Relaxed structures: GaAlN2

A uniaxial stress strained GaAlN2 along [001]. Positive strain is tensile. The atoms and the rest of the lattice relaxed, so that the only stress is the imposed one.

GaAlN2 (P4/mmm), relaxed in PBEsol (VASP):
{"group": "P4/mmm", "cell": {"a": 2.927, "c": 4.143}, "sites": [["Al", "1c", 0.5, 0.5, 0], ["Ga", "1b", 0, 0, 0.5], ["N", "1a", 0, 0, 0], ["N", "1d", 0.5, 0.5, 0.5]]}

GaAlN2 (P4/mmm), relaxed in LDA (GPAW):
{"group": "P4/mmm", "cell": {"a": 2.917, "c": 4.131}, "sites": [["Al", "1c", 0.5, 0.5, 0], ["Ga", "1b", 0, 0, 0.5], ["N", "1a", 0, 0, 0], ["N", "1d", 0.5, 0.5, 0.5]]}

GaAlN2 (P4/mmm), relaxed in optB88-vdW (CP2K):
{"group": "P4/mmm", "cell": {"a": 2.958, "c": 4.191}, "sites": [["Al", "1c", 0.5, 0.5, 0], ["Ga", "1b", 0, 0, 0.5], ["N", "1a", 0, 0, 0], ["N", "1d", 0.5, 0.5, 0.5]]}

GaAlN2 (P4/mmm), -1% uniaxial strain along [001], relaxed in PBEsol (VASP):
{"group": "P4/mmm", "cell": {"a": 2.936, "c": 4.101}, "sites": [["Al", "1c", 0.5, 0.5, 0], ["Ga", "1b", 0, 0, 0.5], ["N", "1a", 0, 0, 0], ["N", "1d", 0.5, 0.5, 0.5]]}

GaAlN2 (P4/mmm), -1% uniaxial strain along [001], relaxed in LDA (GPAW):
{"group": "P4/mmm", "cell": {"a": 2.926, "c": 4.089}, "sites": [["Al", "1c", 0.5, 0.5, 0], ["Ga", "1b", 0, 0, 0.5], ["N", "1a", 0, 0, 0], ["N", "1d", 0.5, 0.5, 0.5]]}

GaAlN2 (P4/mmm), -1% uniaxial strain along [001], relaxed in r2SCAN (VASP):
{"group": "P4/mmm", "cell": {"a": 2.932, "c": 4.098}, "sites": [["Al", "1c", 0.5, 0.5, 0], ["Ga", "1b", 0, 0, 0.5], ["N", "1a", 0, 0, 0], ["N", "1d", 0.5, 0.5, 0.5]]}

GaAlN2 (P4/mmm), -1% uniaxial strain along [001], relaxed in optB88-vdW (CP2K):
{"group": "P4/mmm", "cell": {"a": 2.967, "c": 4.149}, "sites": [["Al", "1c", 0.5, 0.5, 0], ["Ga", "1b", 0, 0, 0.5], ["N", "1a", 0, 0, 0], ["N", "1d", 0.5, 0.5, 0.5]]}

GaAlN2 (P4/mmm), -2% uniaxial strain along [001], relaxed in PBEsol (VASP):
{"group": "P4/mmm", "cell": {"a": 2.946, "c": 4.06}, "sites": [["Al", "1c", 0.5, 0.5, 0], ["Ga", "1b", 0, 0, 0.5], ["N", "1a", 0, 0, 0], ["N", "1d", 0.5, 0.5, 0.5]]}

GaAlN2 (P4/mmm), -2% uniaxial strain along [001], relaxed in LDA (GPAW):
{"group": "P4/mmm", "cell": {"a": 2.935, "c": 4.048}, "sites": [["Al", "1c", 0.5, 0.5, 0], ["Ga", "1b", 0, 0, 0.5], ["N", "1a", 0, 0, 0], ["N", "1d", 0.5, 0.5, 0.5]]}

GaAlN2 (P4/mmm), -2% uniaxial strain along [001], relaxed in r2SCAN (VASP):
{"group": "P4/mmm", "cell": {"a": 2.942, "c": 4.056}, "sites": [["Al", "1c", 0.5, 0.5, 0], ["Ga", "1b", 0, 0, 0.5], ["N", "1a", 0, 0, 0], ["N", "1d", 0.5, 0.5, 0.5]]}

GaAlN2 (P4/mmm), -2% uniaxial strain along [001], relaxed in optB88-vdW (CP2K):
{"group": "P4/mmm", "cell": {"a": 2.977, "c": 4.107}, "sites": [["Al", "1c", 0.5, 0.5, 0], ["Ga", "1b", 0, 0, 0.5], ["N", "1a", 0, 0, 0], ["N", "1d", 0.5, 0.5, 0.5]]}

GaAlN2 (P4/mmm), -3% uniaxial strain along [001], relaxed in PBEsol (VASP):
{"group": "P4/mmm", "cell": {"a": 2.957, "c": 4.019}, "sites": [["Al", "1c", 0.5, 0.5, 0], ["Ga", "1b", 0, 0, 0.5], ["N", "1a", 0, 0, 0], ["N", "1d", 0.5, 0.5, 0.5]]}

GaAlN2 (P4/mmm), -3% uniaxial strain along [001], relaxed in LDA (GPAW):
{"group": "P4/mmm", "cell": {"a": 2.944, "c": 4.006}, "sites": [["Al", "1c", 0.5, 0.5, 0], ["Ga", "1b", 0, 0, 0.5], ["N", "1a", 0, 0, 0], ["N", "1d", 0.5, 0.5, 0.5]]}

GaAlN2 (P4/mmm), -3% uniaxial strain along [001], relaxed in r2SCAN (VASP):
{"group": "P4/mmm", "cell": {"a": 2.952, "c": 4.015}, "sites": [["Al", "1c", 0.5, 0.5, 0], ["Ga", "1b", 0, 0, 0.5], ["N", "1a", 0, 0, 0], ["N", "1d", 0.5, 0.5, 0.5]]}

GaAlN2 (P4/mmm), -3% uniaxial strain along [001], relaxed in optB88-vdW (CP2K):
{"group": "P4/mmm", "cell": {"a": 2.988, "c": 4.065}, "sites": [["Al", "1c", 0.5, 0.5, 0], ["Ga", "1b", 0, 0, 0.5], ["N", "1a", 0, 0, 0], ["N", "1d", 0.5, 0.5, 0.5]]}

GaAlN2 (P4/mmm), -3% uniaxial strain along [001], other dimensions held, relaxed in PBEsol (VASP):
{"group": "P4/mmm", "cell": {"a": 2.927, "c": 4.019}, "sites": [["Al", "1c", 0.5, 0.5, 0], ["Ga", "1b", 0, 0, 0.5], ["N", "1a", 0, 0, 0], ["N", "1d", 0.5, 0.5, 0.5]]}

GaAlN2 (P4/mmm), -3% uniaxial strain along [001], other dimensions held, relaxed in LDA (GPAW):
{"group": "P4/mmm", "cell": {"a": 2.917, "c": 4.006}, "sites": [["Al", "1c", 0.5, 0.5, 0], ["Ga", "1b", 0, 0, 0.5], ["N", "1a", 0, 0, 0], ["N", "1d", 0.5, 0.5, 0.5]]}

GaAlN2 (P4/mmm), -3% uniaxial strain along [001], other dimensions held, relaxed in r2SCAN (VASP):
{"group": "P4/mmm", "cell": {"a": 2.923, "c": 4.015}, "sites": [["Al", "1c", 0.5, 0.5, 0], ["Ga", "1b", 0, 0, 0.5], ["N", "1a", 0, 0, 0], ["N", "1d", 0.5, 0.5, 0.5]]}

GaAlN2 (P4/mmm), -3% uniaxial strain along [001], other dimensions held, relaxed in optB88-vdW (CP2K):
{"group": "P4/mmm", "cell": {"a": 2.958, "c": 4.065}, "sites": [["Al", "1c", 0.5, 0.5, 0], ["Ga", "1b", 0, 0, 0.5], ["N", "1a", 0, 0, 0], ["N", "1d", 0.5, 0.5, 0.5]]}
